Relaxed structures from a DFT study of interstitial N in MoS2 (P63/mmc)

They can include metastable forms and reference structures, such as a clean host or a free molecule. Learned potentials proposed many of the starting structures, and made any amorphous part.

A periodic cell (Mo18NS36, charge -3), relaxed in r2SCAN+rVV10:
55
Lattice="9.5196 0 0 4.7598 8.2442 0 0 0 12.4361" pbc="T T T"
N 4.694 7.812 0.086
S 4.735 6.728 1.238
S 4.767 0.925 1.616
S 1.615 0.957 1.608
S 7.908 0.957 1.618
S 3.223 3.7 1.626
S 6.311 3.695 1.634
S 9.526 3.661 1.599
S 7.924 6.393 1.572
S 11.119 6.396 1.58
Mo 11.114 4.563 3.148
Mo 6.304 7.33 3.11
Mo 9.516 7.315 3.129
Mo 12.717 7.331 3.126
Mo 3.178 1.834 3.179
Mo 6.339 1.839 3.19
Mo 9.521 1.833 3.156
Mo 7.93 4.561 3.153
Mo 4.774 4.562 3.27
S 1.578 0.896 4.702
S 4.76 0.887 4.715
S 7.948 0.903 4.707
S 3.16 3.652 4.741
S 6.383 3.658 4.75
S 9.529 3.666 4.71
S 4.766 6.437 4.692
S 7.925 6.413 4.676
S 11.104 6.408 4.683
S 3.171 1.839 7.739
S 6.35 1.833 7.746
S 9.513 1.821 7.741
S 4.758 4.578 7.731
S 7.929 4.575 7.719
S 11.104 4.577 7.719
S 6.338 7.341 7.715
S 9.519 7.345 7.7
S 12.701 7.345 7.71
Mo 7.941 6.422 9.243
Mo 11.109 6.431 9.236
Mo 1.586 0.914 9.295
Mo 4.76 0.912 9.287
Mo 7.94 0.902 9.307
Mo 3.174 3.677 9.288
Mo 6.35 3.677 9.291
Mo 9.517 3.668 9.272
Mo 4.758 6.422 9.274
S 3.174 1.836 10.845
S 6.339 1.835 10.848
S 4.756 4.591 10.839
S 7.937 4.598 10.831
S 11.098 4.601 10.826
S 6.354 7.314 10.829
S 9.522 7.324 10.834
S 9.522 1.834 10.852
S 12.702 7.315 10.862

A periodic cell (Mo18NS36, charge -1), relaxed in r2SCAN+rVV10:
55
Lattice="9.5196 0 0 4.7598 8.2442 0 0 0 12.4361" pbc="T T T"
S 1.591 0.908 1.477
S 4.759 0.904 1.478
S 7.93 0.907 1.478
S 3.176 3.661 1.482
S 6.343 3.66 1.482
S 9.52 3.662 1.477
S 4.759 6.402 1.484
S 7.936 6.406 1.479
S 11.101 6.407 1.48
Mo 3.176 1.822 3.026
Mo 6.338 1.82 3.028
Mo 9.517 1.822 3.032
Mo 4.756 4.569 3.038
Mo 7.93 4.577 3.026
Mo 11.104 4.575 3.026
Mo 6.348 7.314 3.027
Mo 9.514 7.317 3.041
Mo 12.685 7.314 3.028
S 1.613 0.894 4.558
S 4.76 0.907 4.597
S 7.911 0.895 4.559
S 3.17 3.655 4.594
S 6.351 3.652 4.594
S 9.521 3.688 4.56
S 4.758 6.409 4.594
S 7.93 6.402 4.596
S 11.104 6.405 4.597
S 9.533 1.853 6.726
S 4.76 4.587 7.844
S 9.514 7.33 7.842
S 3.112 1.823 7.869
S 6.4 1.824 7.867
S 7.973 4.542 7.87
S 11.062 4.54 7.871
S 6.328 7.388 7.869
S 12.709 7.385 7.867
N 9.52 1.84 8.391
Mo 4.759 0.925 9.4
Mo 3.171 3.668 9.4
Mo 6.355 3.667 9.402
Mo 4.762 6.428 9.402
Mo 7.927 6.415 9.406
Mo 11.111 6.417 9.4
Mo 1.557 0.94 9.495
Mo 7.963 0.938 9.487
Mo 9.519 3.634 9.494
S 4.76 4.585 10.947
S 9.518 7.33 10.943
S 3.195 1.846 10.976
S 6.323 1.84 10.972
S 7.916 4.597 10.977
S 11.125 4.597 10.974
S 6.351 7.313 10.977
S 12.684 7.312 10.973
S 9.515 1.831 11.095

A periodic cell (Mo18NS36, charge +1), relaxed in r2SCAN+rVV10:
55
Lattice="9.5196 0 0 4.7598 8.2442 0 0 0 12.4361" pbc="T T T"
S 1.587 0.912 1.521
S 4.759 0.909 1.528
S 7.934 0.911 1.52
S 3.182 3.651 1.515
S 6.342 3.653 1.514
S 9.52 3.667 1.515
S 4.76 6.404 1.521
S 7.929 6.417 1.515
S 11.11 6.416 1.513
Mo 3.165 1.822 3.078
Mo 6.343 1.821 3.075
Mo 9.515 1.827 3.069
Mo 4.757 4.566 3.071
Mo 7.916 4.583 3.057
Mo 11.117 4.582 3.055
Mo 6.34 7.319 3.073
Mo 9.516 7.316 3.073
Mo 12.692 7.318 3.072
S 1.581 0.91 4.626
S 4.761 0.906 4.627
S 7.935 0.907 4.621
S 3.173 3.662 4.623
S 6.349 3.66 4.624
S 9.521 3.704 4.574
S 4.761 6.401 4.627
S 7.928 6.409 4.623
S 11.112 6.406 4.623
S 9.522 2.424 6.911
S 3.124 1.802 7.837
S 6.382 1.796 7.841
S 4.757 4.575 7.822
S 7.862 4.611 7.797
S 11.174 4.626 7.808
S 6.323 7.346 7.839
S 9.519 7.325 7.816
S 12.714 7.347 7.851
N 9.515 1.637 8.352
Mo 9.529 3.572 9.257
Mo 1.576 0.887 9.448
Mo 4.754 0.908 9.377
Mo 6.343 3.647 9.366
Mo 3.183 3.652 9.368
Mo 4.768 6.404 9.398
Mo 7.924 6.415 9.371
Mo 11.118 6.418 9.381
Mo 7.946 0.891 9.452
S 3.179 1.829 10.95
S 6.325 1.823 10.948
S 7.973 4.537 10.858
S 11.063 4.535 10.866
S 4.763 4.554 10.933
S 9.514 7.31 10.927
S 9.522 1.845 11.008
S 6.363 7.286 10.969
S 12.684 7.292 10.967

A periodic cell (Mo18NS36, atomic moments summing to 0.7 μB), relaxed in r2SCAN+rVV10:
55
Lattice="9.5196 0 0 4.7598 8.2442 0 0 0 12.4361" pbc="T T T"
S 1.593 0.909 1.492
S 4.758 0.908 1.499
S 7.927 0.907 1.49
S 3.18 3.659 1.495
S 6.342 3.658 1.495
S 9.52 3.664 1.492
S 4.76 6.399 1.494
S 7.936 6.41 1.492
S 11.1 6.41 1.49
Mo 3.172 1.826 3.048
Mo 6.339 1.824 3.046
Mo 9.516 1.818 3.039
Mo 7.921 4.579 3.04
Mo 11.114 4.578 3.038
Mo 6.347 7.312 3.04
Mo 12.686 7.31 3.038
Mo 4.758 4.568 3.055
Mo 9.516 7.319 3.056
S 1.599 0.889 4.575
S 4.76 0.912 4.61
S 7.917 0.888 4.572
S 3.171 3.661 4.61
S 6.351 3.657 4.61
S 9.521 3.688 4.559
S 4.76 6.406 4.606
S 7.929 6.406 4.607
S 11.109 6.406 4.606
S 9.519 2.082 6.737
S 4.759 4.571 7.84
S 9.517 7.323 7.831
S 3.122 1.818 7.856
S 6.39 1.817 7.859
S 7.952 4.55 7.856
S 11.086 4.556 7.859
S 6.328 7.366 7.853
S 12.71 7.365 7.854
N 9.517 1.805 8.369
Mo 4.758 0.913 9.388
Mo 3.171 3.659 9.396
Mo 6.355 3.657 9.397
Mo 4.764 6.414 9.396
Mo 7.931 6.413 9.393
Mo 11.11 6.415 9.392
Mo 1.562 0.929 9.465
Mo 7.958 0.928 9.464
Mo 9.523 3.63 9.459
S 4.761 4.573 10.944
S 9.518 7.324 10.936
S 3.185 1.83 10.964
S 6.328 1.826 10.962
S 7.928 4.585 10.96
S 11.113 4.586 10.96
S 6.352 7.308 10.963
S 12.687 7.307 10.961
S 9.517 1.825 11.065

A periodic cell (Mo38NS76, charge -1), relaxed in r2SCAN+rVV10:
115
Lattice="-11.1062 -8.2442 0 1.5866 -13.7404 0 -3.1732 -5.4962 12.4361" pbc="T T T"
S -7.923 -21.075 1.531
S -9.519 -18.312 1.533
S -0.008 -12.832 1.532
S -6.332 -18.315 1.556
S -7.93 -15.557 1.572
S -4.759 -15.574 1.586
S -1.599 -15.587 1.568
S -9.516 -12.825 1.583
S -6.345 -12.824 1.59
S -3.19 -12.831 1.57
S -11.106 -10.093 1.552
S -7.918 -10.09 1.567
S -4.759 -10.081 1.581
S -1.599 -10.071 1.553
S -6.327 -7.336 1.566
S -3.172 -7.326 1.58
S -0.004 -7.312 1.567
S -4.755 -4.584 1.583
S -1.59 -4.583 1.581
Mo -9.519 -20.155 3.085
Mo -6.339 -20.158 3.095
Mo -7.932 -17.401 3.097
Mo -4.758 -17.407 3.132
Mo -9.521 -14.657 3.132
Mo -6.345 -14.658 3.139
Mo -3.173 -14.659 3.132
Mo -0.004 -14.663 3.094
Mo -11.107 -11.911 3.129
Mo -7.933 -11.91 3.139
Mo -4.76 -11.909 3.139
Mo -1.592 -11.913 3.096
Mo -9.513 -9.166 3.094
Mo -6.344 -9.163 3.13
Mo -3.173 -9.161 3.128
Mo -0.001 -9.155 3.095
Mo -4.757 -6.415 3.135
Mo -1.587 -6.412 3.135
Mo -3.173 -3.668 3.137
S -7.914 -21.081 4.62
S -9.52 -18.301 4.619
S -0.016 -12.837 4.621
S -6.36 -18.332 4.669
S -3.175 -18.323 4.694
S -11.105 -15.585 4.681
S -7.935 -15.585 4.683
S -4.757 -15.577 4.693
S -1.576 -15.567 4.682
S -9.523 -12.825 4.691
S -6.346 -12.825 4.698
S -3.16 -12.822 4.683
S -11.105 -10.061 4.666
S -7.94 -10.069 4.681
S -4.757 -10.074 4.691
S -1.571 -10.086 4.667
S -6.355 -7.327 4.68
S -3.17 -7.334 4.691
S -1.583 -4.579 4.692
S -9.516 -20.136 6.788
S -4.785 -17.406 7.845
S -1.579 -17.376 7.833
S -12.68 -14.662 7.833
S -9.52 -14.668 7.845
S -6.357 -14.662 7.833
S -3.154 -14.636 7.844
S -11.102 -11.87 7.845
S -7.941 -11.881 7.833
S -4.741 -11.899 7.833
S -3.15 -9.167 7.845
S -6.364 -9.138 7.845
S -4.779 -6.405 7.834
S -11.071 -22.809 7.902
S -7.965 -22.808 7.903
S -6.434 -20.154 7.904
S -11.052 -17.465 7.904
S -7.987 -17.463 7.904
S -1.499 -11.91 7.903
N -9.519 -20.141 8.442
Mo -9.518 -23.795 9.434
Mo -12.683 -18.316 9.434
Mo -6.356 -18.315 9.434
Mo -3.172 -18.308 9.383
Mo -11.104 -15.577 9.41
Mo -7.934 -15.575 9.41
Mo -4.758 -15.561 9.387
Mo -1.573 -15.553 9.408
Mo -12.689 -12.815 9.383
Mo -9.519 -12.816 9.388
Mo -6.346 -12.814 9.378
Mo -3.16 -12.808 9.409
Mo -7.943 -10.058 9.409
Mo -4.761 -10.065 9.388
Mo -6.359 -7.311 9.41
Mo -3.175 -7.32 9.384
Mo -11.072 -21.038 9.545
Mo -7.965 -21.039 9.546
Mo -9.519 -18.349 9.547
S -1.583 -17.402 10.938
S -12.701 -14.644 10.94
S -6.339 -14.639 10.94
S -3.176 -14.648 10.949
S -7.929 -11.907 10.94
S -4.769 -11.896 10.939
S -4.753 -6.396 10.94
S -11.115 -22.923 11.013
S -7.921 -22.924 11.014
S -12.727 -20.135 11.014
S -6.313 -20.134 11.015
S -11.13 -17.37 11.015
S -7.909 -17.368 11.015
S -4.742 -17.384 10.951
S -9.519 -14.642 10.95
S -11.105 -11.918 10.95
S -6.343 -9.153 10.95
S -3.19 -9.141 10.951
S -9.519 -20.143 11.158

A periodic cell (Mo38NS76, charge +1), relaxed in r2SCAN+rVV10:
115
Lattice="-11.1062 -8.2442 0 1.5866 -13.7404 0 -3.1732 -5.4962 12.4361" pbc="T T T"
S -9.522 -18.307 1.542
S -7.932 -21.067 1.561
S -6.33 -18.319 1.561
S -4.754 -15.566 1.581
S -1.592 -15.571 1.577
S -7.926 -15.547 1.557
S -9.518 -12.809 1.574
S -6.345 -12.81 1.585
S -3.181 -12.82 1.577
S -0.006 -12.823 1.56
S -11.108 -10.076 1.57
S -7.932 -10.076 1.576
S -4.767 -10.075 1.579
S -1.607 -10.073 1.555
S -6.346 -7.327 1.578
S -3.183 -7.322 1.575
S -0.01 -7.301 1.554
S -4.757 -4.577 1.582
S -1.593 -4.569 1.576
Mo -9.522 -20.142 3.105
Mo -6.349 -20.146 3.122
Mo -7.92 -17.384 3.092
Mo -4.758 -17.4 3.132
Mo -0.001 -14.653 3.121
Mo -9.522 -14.646 3.118
Mo -6.345 -14.645 3.129
Mo -3.172 -14.649 3.135
Mo -11.109 -11.903 3.13
Mo -7.934 -11.901 3.137
Mo -4.761 -11.901 3.139
Mo -1.588 -11.9 3.119
Mo -9.522 -9.157 3.123
Mo -6.35 -9.156 3.135
Mo -3.179 -9.155 3.127
Mo -0.018 -9.139 3.089
Mo -4.763 -6.408 3.135
Mo -1.592 -6.402 3.124
Mo -3.175 -3.658 3.136
S -9.523 -18.263 4.601
S -7.938 -21.065 4.665
S -6.357 -18.311 4.674
S -3.176 -18.316 4.692
S -11.111 -15.568 4.666
S -7.933 -15.568 4.669
S -4.761 -15.567 4.688
S -1.582 -15.564 4.689
S -9.524 -12.824 4.684
S -6.347 -12.82 4.693
S -3.166 -12.815 4.688
S -0.001 -12.821 4.663
S -11.109 -10.07 4.683
S -7.94 -10.068 4.69
S -4.761 -10.068 4.69
S -1.58 -10.065 4.67
S -6.355 -7.322 4.687
S -3.173 -7.325 4.684
S -1.587 -4.577 4.687
S -9.523 -19.575 6.949
S -6.406 -20.182 7.842
S -11.178 -17.361 7.8
S -7.864 -17.36 7.8
S -4.747 -17.409 7.802
S -1.581 -17.393 7.816
S -3.158 -14.654 7.818
S -12.707 -14.636 7.801
S -9.52 -14.643 7.798
S -6.33 -14.641 7.8
S -11.104 -11.885 7.83
S -7.936 -11.895 7.816
S -4.747 -11.909 7.81
S -1.527 -11.937 7.842
S -6.361 -9.161 7.819
S -3.189 -9.166 7.8
S -4.777 -6.415 7.807
S -11.088 -22.879 7.867
S -9.538 -9.139 7.866
N -9.523 -20.352 8.381
Mo -9.518 -18.412 9.269
Mo -9.519 -23.821 9.419
Mo -12.706 -18.326 9.357
Mo -6.335 -18.327 9.358
Mo -3.171 -18.323 9.363
Mo -11.12 -15.561 9.354
Mo -7.917 -15.559 9.354
Mo -4.755 -15.572 9.361
Mo -1.586 -15.574 9.389
Mo -12.692 -12.82 9.372
Mo -9.517 -12.824 9.371
Mo -6.343 -12.82 9.362
Mo -3.163 -12.824 9.376
Mo -7.933 -10.079 9.39
Mo -4.762 -10.078 9.365
Mo -6.357 -7.33 9.375
Mo -3.18 -7.328 9.356
Mo -11.096 -21.096 9.478
Mo -7.945 -21.096 9.477
S -11.079 -17.425 10.856
S -7.96 -17.424 10.857
S -4.756 -17.403 10.918
S -1.593 -17.416 10.929
S -12.699 -14.661 10.915
S -9.518 -14.669 10.914
S -6.342 -14.654 10.913
S -3.184 -14.657 10.929
S -11.102 -11.932 10.944
S -7.926 -11.92 10.93
S -4.761 -11.907 10.921
S -6.336 -9.16 10.931
S -3.178 -9.156 10.917
S -4.758 -6.413 10.917
S -11.124 -22.937 10.99
S -7.914 -22.936 10.99
S -12.714 -20.14 10.957
S -9.519 -20.13 11.04
S -6.325 -20.141 10.957

A periodic cell (Mo38NS76, atomic moments summing to 0.8 μB), relaxed in r2SCAN+rVV10:
115
Lattice="-11.1062 -8.2442 0 1.5866 -13.7404 0 -3.1732 -5.4962 12.4361" pbc="T T T"
S -7.924 -21.079 1.533
S -9.522 -18.316 1.538
S -0.011 -12.836 1.533
S -11.108 -10.101 1.545
S -6.332 -18.321 1.554
S -7.93 -15.562 1.567
S -4.76 -15.577 1.581
S -1.603 -15.592 1.561
S -9.518 -12.83 1.575
S -6.345 -12.827 1.583
S -3.188 -12.832 1.568
S -7.919 -10.094 1.561
S -4.761 -10.082 1.577
S -1.603 -10.075 1.552
S -6.334 -7.337 1.565
S -3.177 -7.33 1.577
S -0.007 -7.316 1.563
S -4.76 -4.588 1.579
S -1.593 -4.588 1.574
Mo -9.521 -20.164 3.082
Mo -6.343 -20.157 3.1
Mo -7.923 -17.404 3.097
Mo -4.759 -17.411 3.131
Mo -9.521 -14.66 3.127
Mo -6.346 -14.658 3.134
Mo -3.173 -14.661 3.128
Mo -0.005 -14.673 3.09
Mo -11.108 -11.917 3.123
Mo -7.933 -11.914 3.132
Mo -4.761 -11.911 3.135
Mo -1.592 -11.912 3.1
Mo -9.517 -9.176 3.09
Mo -6.347 -9.165 3.127
Mo -3.176 -9.163 3.128
Mo -0.013 -9.158 3.095
Mo -4.76 -6.417 3.133
Mo -1.59 -6.415 3.131
Mo -3.176 -3.671 3.131
S -7.923 -21.097 4.621
S -9.522 -18.304 4.609
S -0.013 -12.853 4.62
S -6.358 -18.332 4.672
S -3.176 -18.326 4.691
S -11.108 -15.586 4.676
S -7.934 -15.586 4.678
S -4.758 -15.578 4.689
S -1.577 -15.573 4.677
S -9.524 -12.83 4.686
S -6.347 -12.827 4.693
S -3.163 -12.825 4.68
S -11.108 -10.074 4.661
S -7.943 -10.076 4.677
S -4.761 -10.077 4.689
S -1.578 -10.086 4.67
S -6.358 -7.33 4.679
S -3.174 -7.335 4.69
S -1.586 -4.583 4.687
S -9.518 -19.924 6.789
S -4.782 -17.415 7.833
S -1.583 -17.39 7.821
S -12.685 -14.664 7.825
S -9.521 -14.667 7.835
S -6.356 -14.666 7.822
S -3.162 -14.648 7.828
S -11.105 -11.883 7.832
S -7.938 -11.893 7.82
S -4.743 -11.909 7.821
S -6.356 -9.15 7.829
S -3.154 -9.173 7.834
S -4.775 -6.415 7.824
S -11.078 -22.831 7.878
S -6.418 -20.159 7.881
S -11.078 -17.442 7.883
S -7.964 -17.441 7.882
S -1.514 -11.915 7.881
S -9.547 -9.091 7.878
N -9.52 -20.17 8.41
Mo -9.519 -23.806 9.415
Mo -12.686 -18.324 9.419
Mo -6.355 -18.323 9.419
Mo -3.175 -18.318 9.375
Mo -11.106 -15.576 9.4
Mo -7.934 -15.575 9.399
Mo -4.761 -15.571 9.377
Mo -1.581 -15.563 9.39
Mo -12.692 -12.821 9.375
Mo -9.519 -12.82 9.378
Mo -6.346 -12.822 9.369
Mo -3.163 -12.822 9.393
Mo -7.938 -10.066 9.39
Mo -4.759 -10.076 9.377
Mo -6.357 -7.325 9.394
Mo -3.175 -7.329 9.377
Mo -11.08 -21.048 9.508
Mo -7.958 -21.047 9.507
Mo -9.519 -18.349 9.5
S -4.746 -17.394 10.942
S -1.587 -17.406 10.93
S -3.178 -14.658 10.937
S -12.702 -14.649 10.934
S -9.519 -14.644 10.944
S -6.34 -14.645 10.933
S -11.106 -11.92 10.941
S -7.928 -11.91 10.929
S -4.766 -11.908 10.93
S -6.342 -9.163 10.938
S -3.188 -9.152 10.943
S -4.756 -6.407 10.932
S -11.117 -22.926 10.988
S -7.92 -22.925 10.987
S -12.721 -20.149 10.993
S -6.319 -20.148 10.993
S -11.119 -17.382 10.991
S -7.92 -17.38 10.991
S -9.519 -20.147 11.114

A periodic cell (Mo18NS36, charge +1), relaxed in HSE06:
55
Lattice="9.5196 0 0 4.7598 8.2442 0 0 0 12.4361" pbc="T T T"
S 1.585 0.911 1.543
S 4.757 0.908 1.547
S 7.932 0.91 1.542
S 3.181 3.651 1.535
S 6.34 3.652 1.535
S 9.518 3.666 1.534
S 4.759 6.402 1.542
S 7.928 6.415 1.535
S 11.108 6.415 1.533
Mo 3.166 1.822 3.078
Mo 6.342 1.821 3.076
Mo 9.514 1.827 3.071
Mo 4.757 4.566 3.074
Mo 7.916 4.582 3.058
Mo 11.116 4.581 3.056
Mo 6.34 7.319 3.074
Mo 9.515 7.316 3.075
Mo 12.691 7.317 3.072
S 1.582 0.907 4.608
S 4.759 0.906 4.611
S 7.932 0.904 4.604
S 3.171 3.661 4.607
S 6.348 3.658 4.607
S 9.52 3.704 4.556
S 4.759 6.401 4.61
S 7.927 6.407 4.606
S 11.11 6.405 4.606
S 9.522 2.432 6.941
S 4.76 4.576 7.837
S 7.862 4.614 7.816
S 11.178 4.628 7.825
S 9.521 7.325 7.831
S 3.129 1.802 7.856
S 6.38 1.797 7.859
S 6.323 7.348 7.853
S 12.716 7.35 7.866
N 9.516 1.638 8.358
Mo 9.529 3.572 9.258
Mo 1.573 0.883 9.446
Mo 4.755 0.904 9.377
Mo 6.344 3.649 9.363
Mo 3.183 3.653 9.364
Mo 4.767 6.404 9.396
Mo 7.92 6.415 9.367
Mo 11.121 6.417 9.377
Mo 7.949 0.891 9.451
S 7.972 4.54 10.838
S 11.068 4.538 10.845
S 3.179 1.829 10.926
S 6.328 1.824 10.926
S 4.764 4.555 10.911
S 6.363 7.288 10.949
S 9.515 7.308 10.905
S 12.686 7.294 10.947
S 9.524 1.843 10.99

A periodic cell (Mo18NS36, net moment 1 μB), relaxed in HSE06:
55
Lattice="9.5196 0 0 4.7598 8.2442 0 0 0 12.4361" pbc="T T T"
S 1.59 0.909 1.509
S 4.756 0.908 1.517
S 7.928 0.908 1.508
S 3.179 3.658 1.514
S 6.342 3.657 1.513
S 9.519 3.661 1.51
S 4.759 6.398 1.512
S 7.935 6.409 1.509
S 11.099 6.409 1.509
Mo 3.169 1.823 3.046
Mo 6.339 1.822 3.044
Mo 9.514 1.817 3.041
Mo 7.923 4.577 3.038
Mo 11.109 4.576 3.036
Mo 6.346 7.313 3.037
Mo 12.685 7.312 3.036
Mo 4.757 4.568 3.052
Mo 9.514 7.317 3.051
S 9.521 3.686 4.543
S 1.597 0.89 4.559
S 4.758 0.912 4.585
S 7.917 0.889 4.556
S 3.171 3.66 4.584
S 6.35 3.656 4.584
S 4.759 6.407 4.58
S 7.928 6.405 4.582
S 11.109 6.405 4.581
S 9.52 2.082 6.76
S 3.123 1.818 7.88
S 6.391 1.817 7.883
S 4.76 4.572 7.866
S 7.952 4.551 7.877
S 11.088 4.557 7.881
S 9.518 7.323 7.855
S 6.33 7.367 7.878
S 12.71 7.366 7.879
N 9.518 1.804 8.373
Mo 4.759 0.914 9.391
Mo 3.171 3.66 9.399
Mo 6.357 3.659 9.399
Mo 4.765 6.416 9.399
Mo 7.932 6.413 9.395
Mo 11.111 6.415 9.395
Mo 1.56 0.931 9.465
Mo 7.963 0.931 9.464
Mo 9.523 3.628 9.455
S 3.185 1.83 10.944
S 6.33 1.826 10.943
S 4.762 4.574 10.926
S 7.93 4.585 10.941
S 11.112 4.586 10.94
S 6.354 7.31 10.944
S 9.518 7.325 10.918
S 12.687 7.309 10.943
S 9.518 1.829 11.045

A periodic cell (Mo18NS36, charge -1), relaxed in HSE06:
55
Lattice="9.5196 0 0 4.7598 8.2442 0 0 0 12.4361" pbc="T T T"
S 1.588 0.908 1.497
S 4.758 0.904 1.499
S 7.93 0.907 1.497
S 3.176 3.66 1.502
S 6.342 3.659 1.502
S 9.519 3.659 1.496
S 4.758 6.402 1.503
S 7.934 6.405 1.499
S 11.1 6.406 1.499
Mo 3.172 1.82 3.026
Mo 6.339 1.818 3.027
Mo 9.515 1.821 3.034
Mo 4.756 4.569 3.037
Mo 7.931 4.574 3.026
Mo 11.1 4.572 3.026
Mo 6.348 7.315 3.027
Mo 9.513 7.316 3.038
Mo 12.683 7.315 3.027
S 1.61 0.895 4.544
S 7.911 0.895 4.545
S 9.52 3.684 4.546
S 4.759 0.908 4.572
S 3.169 3.655 4.571
S 6.35 3.651 4.57
S 4.758 6.409 4.57
S 7.929 6.402 4.572
S 11.104 6.403 4.572
S 9.534 1.852 6.741
S 3.112 1.823 7.892
S 6.402 1.824 7.89
S 7.975 4.542 7.891
S 11.062 4.54 7.893
S 4.761 4.587 7.869
S 9.515 7.331 7.866
S 6.329 7.39 7.891
S 12.71 7.387 7.89
N 9.52 1.839 8.39
Mo 4.761 0.927 9.401
Mo 3.171 3.669 9.401
Mo 6.358 3.668 9.403
Mo 4.763 6.43 9.404
Mo 7.928 6.416 9.407
Mo 11.112 6.418 9.402
Mo 1.553 0.943 9.493
Mo 7.97 0.942 9.486
Mo 9.52 3.629 9.492
S 4.761 4.585 10.927
S 9.519 7.332 10.923
S 3.193 1.847 10.954
S 6.325 1.841 10.951
S 7.918 4.596 10.956
S 11.124 4.596 10.953
S 6.351 7.315 10.957
S 12.686 7.313 10.952
S 9.515 1.833 11.077

A periodic cell (Mo18NS36, charge -3), relaxed in HSE06:
55
Lattice="9.5196 0 0 4.7598 8.2442 0 0 0 12.4361" pbc="T T T"
N 4.702 7.818 0.077
S 4.734 6.747 1.23
S 4.766 0.929 1.638
S 1.613 0.958 1.617
S 7.906 0.961 1.63
S 9.526 3.659 1.613
S 7.921 6.389 1.589
S 11.119 6.393 1.596
S 3.23 3.7 1.653
S 6.306 3.692 1.66
Mo 9.521 1.834 3.149
Mo 7.935 4.561 3.147
Mo 11.107 4.563 3.14
Mo 6.303 7.334 3.097
Mo 9.514 7.313 3.122
Mo 12.71 7.338 3.114
Mo 3.172 1.831 3.178
Mo 6.343 1.834 3.19
Mo 4.773 4.541 3.291
S 7.919 6.413 4.642
S 11.107 6.408 4.649
S 1.571 0.892 4.675
S 4.758 0.882 4.688
S 7.954 0.902 4.68
S 3.14 3.645 4.724
S 6.404 3.653 4.733
S 9.529 3.665 4.682
S 4.763 6.438 4.663
S 7.926 4.575 7.744
S 11.108 4.577 7.742
S 6.337 7.343 7.74
S 9.52 7.35 7.726
S 12.704 7.347 7.737
S 3.168 1.836 7.766
S 6.353 1.83 7.773
S 9.512 1.821 7.77
S 4.757 4.574 7.759
Mo 7.938 6.425 9.246
Mo 11.115 6.433 9.239
Mo 1.587 0.914 9.303
Mo 4.761 0.919 9.292
Mo 7.941 0.902 9.316
Mo 3.173 3.674 9.292
Mo 6.351 3.672 9.295
Mo 9.521 3.672 9.275
Mo 4.759 6.423 9.279
S 3.174 1.835 10.829
S 6.34 1.833 10.833
S 9.523 1.844 10.833
S 4.756 4.59 10.821
S 7.938 4.601 10.81
S 11.099 4.606 10.81
S 6.347 7.314 10.824
S 9.523 7.323 10.811
S 12.712 7.314 10.858

A periodic cell (Mo18NS36, charge +1), relaxed in DD-RSH-CAM:
55
Lattice="9.5196 0 0 4.7598 8.2442 0 0 0 12.4361" pbc="T T T"
S 1.585 0.911 1.543
S 4.757 0.908 1.548
S 7.932 0.91 1.542
S 3.181 3.652 1.536
S 6.34 3.652 1.536
S 9.518 3.666 1.535
S 4.76 6.403 1.543
S 7.928 6.415 1.535
S 11.108 6.415 1.534
Mo 3.166 1.823 3.079
Mo 6.342 1.821 3.077
Mo 9.514 1.827 3.071
Mo 4.757 4.566 3.074
Mo 7.916 4.582 3.059
Mo 11.115 4.58 3.057
Mo 6.34 7.319 3.074
Mo 9.515 7.316 3.075
Mo 12.69 7.317 3.073
S 1.582 0.907 4.607
S 4.759 0.906 4.611
S 7.932 0.904 4.604
S 3.172 3.661 4.607
S 6.348 3.659 4.607
S 9.52 3.703 4.557
S 4.76 6.401 4.61
S 7.927 6.408 4.606
S 11.111 6.405 4.606
S 9.522 2.429 6.941
S 4.759 4.576 7.837
S 7.862 4.613 7.816
S 11.177 4.628 7.826
S 9.521 7.325 7.831
S 3.129 1.802 7.855
S 6.38 1.797 7.859
S 6.323 7.347 7.853
S 12.715 7.35 7.866
N 9.516 1.638 8.359
Mo 9.53 3.572 9.258
Mo 1.572 0.884 9.444
Mo 4.755 0.905 9.376
Mo 6.344 3.649 9.362
Mo 3.183 3.653 9.364
Mo 4.767 6.404 9.395
Mo 7.921 6.416 9.368
Mo 11.12 6.417 9.377
Mo 7.95 0.892 9.45
S 7.972 4.54 10.838
S 11.068 4.537 10.845
S 3.178 1.828 10.926
S 6.327 1.823 10.925
S 4.764 4.555 10.911
S 6.363 7.289 10.948
S 9.515 7.308 10.905
S 12.686 7.295 10.945
S 9.523 1.843 10.99

A periodic cell (Mo18NS36, net moment 1 μB), relaxed in DD-RSH-CAM:
55
Lattice="9.5196 0 0 4.7598 8.2442 0 0 0 12.4361" pbc="T T T"
S 1.59 0.909 1.51
S 4.756 0.909 1.518
S 7.928 0.908 1.509
S 3.179 3.658 1.515
S 6.342 3.657 1.514
S 9.519 3.661 1.51
S 4.76 6.399 1.513
S 7.935 6.409 1.51
S 11.1 6.409 1.509
Mo 3.168 1.823 3.047
Mo 6.339 1.821 3.045
Mo 9.514 1.817 3.041
Mo 7.923 4.577 3.039
Mo 11.109 4.575 3.037
Mo 6.346 7.314 3.038
Mo 12.685 7.312 3.037
Mo 4.757 4.568 3.052
Mo 9.514 7.317 3.052
S 9.521 3.685 4.544
S 1.597 0.89 4.56
S 4.759 0.912 4.585
S 7.918 0.889 4.557
S 3.171 3.66 4.585
S 6.35 3.657 4.584
S 4.759 6.407 4.58
S 7.928 6.405 4.582
S 11.109 6.405 4.581
S 9.52 2.082 6.761
S 3.123 1.818 7.88
S 6.391 1.817 7.882
S 4.76 4.572 7.865
S 7.951 4.551 7.877
S 11.088 4.557 7.881
S 9.517 7.323 7.855
S 6.33 7.366 7.877
S 12.71 7.366 7.879
N 9.518 1.804 8.373
Mo 4.759 0.914 9.39
Mo 3.172 3.66 9.398
Mo 6.357 3.658 9.399
Mo 4.766 6.417 9.399
Mo 7.931 6.413 9.395
Mo 11.111 6.415 9.394
Mo 1.559 0.932 9.463
Mo 7.963 0.931 9.462
Mo 9.524 3.627 9.454
S 3.184 1.83 10.943
S 6.33 1.826 10.942
S 4.762 4.574 10.925
S 7.93 4.585 10.94
S 11.111 4.586 10.939
S 6.354 7.311 10.943
S 9.518 7.324 10.917
S 12.687 7.309 10.941
S 9.518 1.828 11.045
